Relaxed structures: Pd2InSb

Biaxial strain was applied to Pd2InSb in the (010) plane. Positive strain is tensile. Indices refer to the conventional cell of the ordered crystal (Pmma). The atoms and the rest of the lattice relaxed, so that the only stress is the imposed one.

Pd2InSb (Pmma), relaxed in PBE (VASP):
{"group": "Pmma", "cell": {"a": 5.626, "b": 4.167, "c": 7.108}, "sites": [["In", "2e", 0.25, 0, 0.6627], ["Pd", "2a", 0, 0, 0], ["Pd", "2d", 0, 0.5, 0.5], ["Sb", "2f", 0.25, 0.5, 0.1687]]}

Pd2InSb (Pmma), -2% biaxial strain in the (010) plane, relaxed in PBE (VASP):
{"group": "Pmma", "cell": {"a": 5.514, "b": 4.273, "c": 6.966}, "sites": [["In", "2e", 0.25, 0, 0.6553], ["Pd", "2a", 0, 0, 0], ["Pd", "2d", 0, 0.5, 0.5], ["Sb", "2f", 0.25, 0.5, 0.1625]]}

Pd2InSb (Pmma), -1% biaxial strain in the (010) plane, relaxed in PBE (VASP):
{"group": "Pmma", "cell": {"a": 5.57, "b": 4.22, "c": 7.037}, "sites": [["In", "2e", 0.25, 0, 0.6592], ["Pd", "2a", 0, 0, 0], ["Pd", "2d", 0, 0.5, 0.5], ["Sb", "2f", 0.25, 0.5, 0.1657]]}

Pd2InSb (Pmma), +1% biaxial strain in the (010) plane, relaxed in PBE (VASP):
{"group": "Pmma", "cell": {"a": 5.682, "b": 4.113, "c": 7.179}, "sites": [["In", "2e", 0.25, 0, 0.6661], ["Pd", "2a", 0, 0, 0], ["Pd", "2d", 0, 0.5, 0.5], ["Sb", "2f", 0.25, 0.5, 0.1716]]}

Pd2InSb (Pmma), +2% biaxial strain in the (010) plane, relaxed in PBE (VASP):
{"group": "Pmma", "cell": {"a": 5.739, "b": 4.053, "c": 7.25}, "sites": [["In", "2e", 0.25, 0, 0.6696], ["Pd", "2a", 0, 0, 0], ["Pd", "2d", 0, 0.5, 0.5], ["Sb", "2f", 0.25, 0.5, 0.1744]]}

Pd2InSb (Pmma), +2% biaxial strain in the (010) plane, other dimensions held, relaxed in PBE (VASP):
{"group": "Pmma", "cell": {"a": 5.739, "b": 4.167, "c": 7.25}, "sites": [["In", "2e", 0.25, 0, 0.6655], ["Pd", "2a", 0, 0, 0], ["Pd", "2d", 0, 0.5, 0.5], ["Sb", "2f", 0.25, 0.5, 0.1711]]}
